Cubic La6SnSiC2 from first principles

This crystal was built from Y3SnC (Pm-3m) by replacing 50% of the Sn by Ge in an ordered pattern, then replacing Ge by Si, then replacing Y by La.

Method
We optimised the atoms and lattice with plane-wave r2SCAN in our DFT code, keeping the symmetry. For comparison we relaxed it with the hybrid HSE06 (our DFT code) and PBEsol (our DFT code).

Computing times, on virtual CPUs of a shared AMD EPYC server
Method | k-points | One run
r2SCAN (our DFT code) | 6×6×6 | 40 s on 1 CPU
r2SCAN (VASP) | 6×6×6 | not given
PBEsol (our DFT code) | 6×6×6 | 25 s on 1 CPU
LAK (VASP) | 6×6×6 | not given
HSE06 (our DFT code) | 6×6×6 | 45 s on 8 CPUs
HISS (our DFT code) | 6×6×6 | 51 s on 8 CPUs
One run is the wall time to compute the 10-atom cell from scratch, at fixed geometry with those k-points, plus any analysis of its bands, orbitals and charges, which differs between methods.

The formation energy's elemental references include diamond-cubic C. HSE06 tends to make a metal's bands too wide and its moments too large, so a GGA is often nearer to measurement. The density of states is a broadened average over interpolated bands, and can be 20% or more from the value at the Fermi level itself.

Structure
The crystal is cubic (Fm-3m). Its primitive cell in extended XYZ format, in Å:
10
Lattice="5.1804 0 5.1804 0 5.1804 5.1804 0 -5.1804 5.1804" pbc="T T T"
C 2.59 -2.59 7.771
C 2.59 2.59 7.771
La 0 2.59 2.59
La 0 -2.59 2.59
La 2.59 0 2.59
La 2.59 0 7.771
La 2.59 -2.59 5.18
La 2.59 2.59 5.18
Si 0 0 0
Sn 0 0 5.18

Stability
At 0 K, r2SCAN finds a vibration that is very soft or unstable, though r2SCAN in the program VASP finds no imaginary vibration at the zone centre.

Properties
Property | Method and value
Formation energy (eV/atom) | r2SCAN gives −0.516, HSE06 gives −0.463, PBEsol gives −0.377
Volume per atom (Å³) | r2SCAN gives 27.80, HSE06 gives 27.70, PBEsol gives 26.62
Bulk modulus (GPa) | HSE06 gives 68, PBEsol gives 66
Density of states within 0.4 eV of E_F (states/eV per atom) | r2SCAN gives 0.51, HSE06 gives 0.40, PBEsol gives 0.58
Shear modulus (GPa) | HSE06 gives 47, PBEsol gives 41

It has no band gap in r2SCAN, and the states at the Fermi level are mainly La d. It has none in HSE06 or HISS either. LDA in the program GPAW has no result, as it didn't converge within the allowed steps.